Relaxed structures: LiCd2GaS4

Biaxial strain was applied to LiCd2GaS4 in the (001) plane. Positive strain is tensile. The atoms and the rest of the lattice relaxed, so that the only stress is the imposed one.

LiCd2GaS4 (I-4), relaxed in HSE06 (VASP):
{"group": "I-4", "cell": {"a": 5.643, "c": 11.34}, "sites": [["Cd", "2b", 0, 0, 0.5], ["Cd", "2d", 0, 0.5, 0.75], ["Ga", "2c", 0, 0.5, 0.25], ["Li", "2a", 0, 0, 0], ["S", "8g", 0.2199, 0.2607, 0.129]]}

LiCd2GaS4 (I-4), relaxed in PBEsol (GPAW):
{"group": "I-4", "cell": {"a": 5.601, "c": 11.293}, "sites": [["Cd", "2b", 0, 0, 0.5], ["Cd", "2d", 0, 0.5, 0.75], ["Ga", "2c", 0, 0.5, 0.25], ["Li", "2a", 0, 0, 0], ["S", "8g", 0.224, 0.2582, 0.1279]]}

LiCd2GaS4 (I-4), relaxed in r2SCAN (VASP):
{"group": "I-4", "cell": {"a": 5.641, "c": 11.297}, "sites": [["Cd", "2b", 0, 0, 0.5], ["Cd", "2d", 0, 0.5, 0.75], ["Ga", "2c", 0, 0.5, 0.25], ["Li", "2a", 0, 0, 0], ["S", "8g", 0.2191, 0.2603, 0.1287]]}

LiCd2GaS4 (I-4), +1.5% biaxial strain in the (001) plane, relaxed in HSE06 (VASP):
{"group": "I-4", "cell": {"a": 5.728, "c": 11.126}, "sites": [["Cd", "2b", 0, 0, 0.5], ["Cd", "2d", 0, 0.5, 0.75], ["Ga", "2c", 0, 0.5, 0.25], ["Li", "2a", 0, 0, 0], ["S", "8g", 0.2205, 0.2618, 0.1289]]}

LiCd2GaS4 (I-4), +1.5% biaxial strain in the (001) plane, relaxed in PBEsol (GPAW):
{"group": "I-4", "cell": {"a": 5.685, "c": 11.067}, "sites": [["Cd", "2b", 0, 0, 0.5], ["Cd", "2d", 0, 0.5, 0.75], ["Ga", "2c", 0, 0.5, 0.25], ["Li", "2a", 0, 0, 0], ["S", "8g", 0.2246, 0.2593, 0.1278]]}

LiCd2GaS4 (I-4), +1.5% biaxial strain in the (001) plane, relaxed in r2SCAN (VASP):
{"group": "I-4", "cell": {"a": 5.726, "c": 11.077}, "sites": [["Cd", "2b", 0, 0, 0.5], ["Cd", "2d", 0, 0.5, 0.75], ["Ga", "2c", 0, 0.5, 0.25], ["Li", "2a", 0, 0, 0], ["S", "8g", 0.2196, 0.2613, 0.1286]]}

LiCd2GaS4 (I-4), +3% biaxial strain in the (001) plane, relaxed in HSE06 (VASP):
{"group": "I-4", "cell": {"a": 5.813, "c": 10.902}, "sites": [["Cd", "2b", 0, 0, 0.5], ["Cd", "2d", 0, 0.5, 0.75], ["Ga", "2c", 0, 0.5, 0.25], ["Li", "2a", 0, 0, 0], ["S", "8g", 0.2211, 0.2628, 0.1288]]}

LiCd2GaS4 (I-4), +3% biaxial strain in the (001) plane, relaxed in PBEsol (GPAW):
{"group": "I-4", "cell": {"a": 5.769, "c": 10.832}, "sites": [["Cd", "2b", 0, 0, 0.5], ["Cd", "2d", 0, 0.5, 0.75], ["Ga", "2c", 0, 0.5, 0.25], ["Li", "2a", 0, 0, 0], ["S", "8g", 0.2252, 0.2602, 0.1276]]}

LiCd2GaS4 (I-4), +3% biaxial strain in the (001) plane, relaxed in r2SCAN (VASP):
{"group": "I-4", "cell": {"a": 5.811, "c": 10.841}, "sites": [["Cd", "2b", 0, 0, 0.5], ["Cd", "2d", 0, 0.5, 0.75], ["Ga", "2c", 0, 0.5, 0.25], ["Li", "2a", 0, 0, 0], ["S", "8g", 0.2202, 0.2622, 0.1284]]}

LiCd2GaS4 (I-4), +4.5% biaxial strain in the (001) plane, relaxed in HSE06 (VASP):
{"group": "I-4", "cell": {"a": 5.897, "c": 10.669}, "sites": [["Cd", "2b", 0, 0, 0.5], ["Cd", "2d", 0, 0.5, 0.75], ["Ga", "2c", 0, 0.5, 0.25], ["Li", "2a", 0, 0, 0], ["S", "8g", 0.2216, 0.2639, 0.1286]]}

LiCd2GaS4 (I-4), +4.5% biaxial strain in the (001) plane, relaxed in PBEsol (GPAW):
{"group": "I-4", "cell": {"a": 5.853, "c": 10.587}, "sites": [["Cd", "2b", 0, 0, 0.5], ["Cd", "2d", 0, 0.5, 0.75], ["Ga", "2c", 0, 0.5, 0.25], ["Li", "2a", 0, 0, 0], ["S", "8g", 0.2257, 0.2613, 0.1274]]}

LiCd2GaS4 (I-4), +4.5% biaxial strain in the (001) plane, relaxed in r2SCAN (VASP):
{"group": "I-4", "cell": {"a": 5.895, "c": 10.592}, "sites": [["Cd", "2b", 0, 0, 0.5], ["Cd", "2d", 0, 0.5, 0.75], ["Ga", "2c", 0, 0.5, 0.25], ["Li", "2a", 0, 0, 0], ["S", "8g", 0.2206, 0.2632, 0.1281]]}

LiCd2GaS4 (I-4), +4.5% biaxial strain in the (001) plane, other dimensions held, relaxed in HSE06 (VASP):
{"group": "I-4", "cell": {"a": 5.897, "c": 11.34}, "sites": [["Cd", "2b", 0, 0, 0.5], ["Cd", "2d", 0, 0.5, 0.75], ["Ga", "2c", 0, 0.5, 0.25], ["Li", "2a", 0, 0, 0], ["S", "8g", 0.2247, 0.268, 0.1313]]}

LiCd2GaS4 (I-4), +4.5% biaxial strain in the (001) plane, other dimensions held, relaxed in PBEsol (GPAW):
{"group": "I-4", "cell": {"a": 5.853, "c": 11.293}, "sites": [["Cd", "2b", 0, 0, 0.5], ["Cd", "2d", 0, 0.5, 0.75], ["Ga", "2c", 0, 0.5, 0.25], ["Li", "2a", 0, 0, 0], ["S", "8g", 0.2288, 0.2656, 0.1302]]}

LiCd2GaS4 (I-4), +4.5% biaxial strain in the (001) plane, other dimensions held, relaxed in r2SCAN (VASP):
{"group": "I-4", "cell": {"a": 5.895, "c": 11.297}, "sites": [["Cd", "2b", 0, 0, 0.5], ["Cd", "2d", 0, 0.5, 0.75], ["Ga", "2c", 0, 0.5, 0.25], ["Li", "2a", 0, 0, 0], ["S", "8g", 0.2238, 0.2673, 0.1309]]}
